Relaxed structures: PbBi2Te4

In PbBi2Te4 at 3 GPa, every Bi atom was replaced by Sc, Ga or Sb. Each began in the structure of PbBi2Te4, and the atoms and the lattice relaxed at 3 GPa within its symmetry.

PbSc2Te4 (I-4m2), at 3 GPa, relaxed in PBEsol (GPAW):
{"group": "I-4m2", "cell": {"a": 5.901, "c": 11.688}, "sites": [["Pb", "2a", 0, 0, 0], ["Sc", "2b", 0, 0, 0.5], ["Sc", "2d", 0, 0.5, 0.75], ["Te", "4e", 0, 0, 0.2624], ["Te", "4f", 0, 0.5, 0.5025]]}

PbGa2Te4 (I-4m2), at 3 GPa, relaxed in PBEsol (GPAW):
{"group": "I-4m2", "cell": {"a": 5.851, "c": 11.341}, "sites": [["Ga", "2b", 0, 0, 0.5], ["Ga", "2d", 0, 0.5, 0.75], ["Pb", "2a", 0, 0, 0], ["Te", "4e", 0, 0, 0.264], ["Te", "4f", 0, 0.5, 0.5061]]}

PbSb2Te4 (I-4m2), at 3 GPa, relaxed in PBEsol (GPAW):
{"group": "I-4m2", "cell": {"a": 6.04, "c": 11.993}, "sites": [["Pb", "2a", 0, 0, 0], ["Sb", "2b", 0, 0, 0.5], ["Sb", "2d", 0, 0.5, 0.75], ["Te", "4e", 0, 0, 0.2556], ["Te", "4f", 0, 0.5, 0.0051]]}
